Relaxed structures: PbCuF4

Films of PbCuF4 were cut with (010) or (100) faces. Each has the bulk's composition, and bare surfaces. Indices refer to the conventional cell of the ordered crystal (C2/m). The in-plane lattice was held at the bulk's, and all atoms relaxed.

PbCuF4 (C2/m), spin-polarized, relaxed in PBEsol (GPAW):
{"group": "C2/m", "cell": {"a": 6.035, "b": 5.737, "c": 5.416, "beta": 103.82}, "sites": [["Cu", "2d", 0, 0.5, 0.5], ["F", "8j", 0.1615, 0.2725, 0.7297], ["Pb", "2a", 0, 0, 0]]}

The (100) surface of PbCuF4 (C2/m), 11.7 Å film, spin-polarized, relaxed in PBEsol (GPAW):
24
Lattice="5.4162 0 0 0 5.7374 0 0 0 23.6828" pbc="T T F"
F 4.437 1.338 6.635
F 4.437 4.399 6.635
Pb 0.54 2.869 7.435
Cu 3.477 0 7.534
F 2.379 1.294 8.424
F 2.379 4.444 8.424
F 5.144 1.598 9.355
F 5.144 4.139 9.355
Pb 1.468 0 10.336
Cu 4.104 2.869 10.33
F 3.132 1.55 11.283
F 3.132 4.188 11.283
F 0.472 1.319 12.4
F 0.472 4.419 12.4
Pb 2.136 2.869 13.346
Cu 4.916 0 13.352
F 3.876 1.271 14.328
F 3.876 4.467 14.328
F 1.225 1.575 15.259
F 1.225 4.162 15.259
Cu 0.127 2.869 16.149
Pb 3.064 0 16.248
F 4.583 1.531 17.047
F 4.583 4.207 17.047
